Relaxed structures: V2O3

In V2O3, one O atom in 24 was replaced by H, C or Br. All runs used one cell of 40 atoms, in which the atoms and the lattice relaxed.

H substituting for O in V2O3 (R-3c), 1 in 24, spin-polarized, relaxed in r2SCAN:
{"group": "C2", "cell": {"a": 10.927, "b": 10.005, "c": 7.397, "beta": 97.42}, "sites": [["H", "2b", 0, 0.9053, 0.5], ["O", "2a", 0, 0.0947, 0], ["O", "2a", 0, 0.5958, 0], ["O", "2b", 0, 0.4049, 0.5], ["O", "4c", 0.0774, 0.1721, 0.6571], ["O", "4c", 0.0776, 0.6728, 0.6518], ["O", "4c", 0.0782, 0.3275, 0.1562], ["O", "4c", 0.0785, 0.8281, 0.1565], ["O", "4c", 0.171, 0.9229, 0.8417], ["O", "4c", 0.1711, 0.0765, 0.3428], ["O", "4c", 0.1713, 0.5757, 0.3453], ["O", "4c", 0.172, 0.422, 0.846], ["O", "4c", 0.2466, 0.8444, 0.5011], ["O", "4c", 0.2491, 0.6554, 0.0002], ["V", "4c", 0.0967, 0.7508, 0.8998], ["V", "4c", 0.0974, 0.2487, 0.4037], ["V", "4c", 0.0981, 0.2504, 0.9041], ["V", "4c", 0.0982, 0.7497, 0.399], ["V", "4c", 0.1512, 0.4994, 0.0976], ["V", "4c", 0.1528, 0.4983, 0.5998], ["V", "4c", 0.153, 0.0009, 0.0963], ["V", "4c", 0.1534, 0.0039, 0.5952]]}

H substituting for O in V2O3 (R-3c), 1 in 24, spin-polarized, relaxed in HSE06:
{"group": "C2", "cell": {"a": 10.887, "b": 10.084, "c": 7.401, "beta": 96.08}, "sites": [["H", "2b", 0, 0.9059, 0.5], ["O", "2a", 0, 0.095, 0], ["O", "2a", 0, 0.6012, 0], ["O", "2b", 0, 0.4066, 0.5], ["O", "4c", 0.0746, 0.3271, 0.1495], ["O", "4c", 0.0755, 0.6755, 0.6465], ["O", "4c", 0.0756, 0.8249, 0.1558], ["O", "4c", 0.0784, 0.17, 0.6583], ["O", "4c", 0.1721, 0.9225, 0.844], ["O", "4c", 0.1734, 0.0719, 0.349], ["O", "4c", 0.1735, 0.5755, 0.3451], ["O", "4c", 0.1758, 0.4256, 0.8502], ["O", "4c", 0.2463, 0.8479, 0.5008], ["O", "4c", 0.25, 0.1525, 0.0026], ["V", "4c", 0.0947, 0.2486, 0.4039], ["V", "4c", 0.1005, 0.7502, 0.8974], ["V", "4c", 0.1007, 0.2498, 0.9031], ["V", "4c", 0.1037, 0.7504, 0.3987], ["V", "4c", 0.1486, 0.4998, 0.0995], ["V", "4c", 0.149, 0.9998, 0.1009], ["V", "4c", 0.1497, 0.5001, 0.5999], ["V", "4c", 0.1521, 0.0034, 0.5998]]}

C substituting for O in V2O3 (R-3c), 1 in 24, spin-polarized, relaxed in r2SCAN:
{"group": "C2", "cell": {"a": 10.994, "b": 9.953, "c": 7.358, "beta": 97.35}, "sites": [["C", "2b", 0, 0.9038, 0.5], ["O", "2a", 0, 0.093, 0], ["O", "2a", 0, 0.5979, 0], ["O", "2b", 0, 0.4022, 0.5], ["O", "4c", 0.0754, 0.3279, 0.1572], ["O", "4c", 0.076, 0.6674, 0.6569], ["O", "4c", 0.0794, 0.1718, 0.6564], ["O", "4c", 0.0803, 0.8286, 0.1539], ["O", "4c", 0.1693, 0.575, 0.3459], ["O", "4c", 0.1729, 0.4212, 0.8473], ["O", "4c", 0.1741, 0.9229, 0.8362], ["O", "4c", 0.1763, 0.0806, 0.3389], ["O", "4c", 0.2473, 0.6556, 0], ["O", "4c", 0.2495, 0.845, 0.4996], ["V", "4c", 0.0963, 0.7536, 0.8978], ["V", "4c", 0.0984, 0.2477, 0.4029], ["V", "4c", 0.0996, 0.754, 0.4082], ["V", "4c", 0.1001, 0.2485, 0.9079], ["V", "4c", 0.1442, 0.0033, 0.5833], ["V", "4c", 0.1505, 0.5003, 0.1016], ["V", "4c", 0.1506, 0.4989, 0.5974], ["V", "4c", 0.1527, 0.9993, 0.0893]]}

Br substituting for O in V2O3 (R-3c), 1 in 24, spin-polarized, relaxed in r2SCAN:
{"group": "C2", "cell": {"a": 11.224, "b": 10.183, "c": 7.354, "beta": 96.91}, "sites": [["Br", "2b", 0, 0.9295, 0.5], ["O", "2a", 0, 0.0935, 0], ["O", "2a", 0, 0.5923, 0], ["O", "2b", 0, 0.4003, 0.5], ["O", "4c", 0.075, 0.3242, 0.1547], ["O", "4c", 0.0767, 0.6727, 0.6525], ["O", "4c", 0.0778, 0.8262, 0.1531], ["O", "4c", 0.0858, 0.1773, 0.66], ["O", "4c", 0.1539, 0.5716, 0.3315], ["O", "4c", 0.1717, 0.42, 0.8416], ["O", "4c", 0.1784, 0.9219, 0.8533], ["O", "4c", 0.1831, 0.0825, 0.3522], ["O", "4c", 0.2451, 0.3461, 0.4942], ["O", "4c", 0.2472, 0.6543, 0.9993], ["V", "4c", 0.098, 0.7487, 0.9011], ["V", "4c", 0.0989, 0.2491, 0.9044], ["V", "4c", 0.0994, 0.2499, 0.4025], ["V", "4c", 0.1037, 0.7397, 0.3946], ["V", "4c", 0.1465, 0.4981, 0.5977], ["V", "4c", 0.1492, 0.4944, 0.0851], ["V", "4c", 0.1529, 0.001, 0.1004], ["V", "4c", 0.184, 0.0145, 0.6197]]}

Br substituting for O in V2O3 (R-3c), 1 in 24, spin-polarized, relaxed in PBEsol (doubtful):
{"group": "C2", "cell": {"a": 11.178, "b": 9.717, "c": 7.284, "beta": 100.11}, "sites": [["Br", "2b", 0, 0.9371, 0.5], ["O", "2a", 0, 0.0876, 0], ["O", "2a", 0, 0.5863, 0], ["O", "2b", 0, 0.4123, 0.5], ["O", "4c", 0.0779, 0.3301, 0.1609], ["O", "4c", 0.0784, 0.6652, 0.6621], ["O", "4c", 0.0825, 0.8267, 0.1618], ["O", "4c", 0.0879, 0.1789, 0.6642], ["O", "4c", 0.1489, 0.5752, 0.3216], ["O", "4c", 0.1714, 0.4171, 0.8333], ["O", "4c", 0.1743, 0.9152, 0.8522], ["O", "4c", 0.1795, 0.0875, 0.3541], ["O", "4c", 0.2485, 0.8417, 0.5075], ["O", "4c", 0.2496, 0.6583, 0.9948], ["V", "4c", 0.091, 0.7445, 0.9128], ["V", "4c", 0.0926, 0.2547, 0.4114], ["V", "4c", 0.0934, 0.2488, 0.9147], ["V", "4c", 0.0941, 0.7366, 0.4097], ["V", "4c", 0.1562, 0.4972, 0.5879], ["V", "4c", 0.1582, 0.4947, 0.083], ["V", "4c", 0.16, 0.0009, 0.1028], ["V", "4c", 0.1904, 0.015, 0.6289]]}
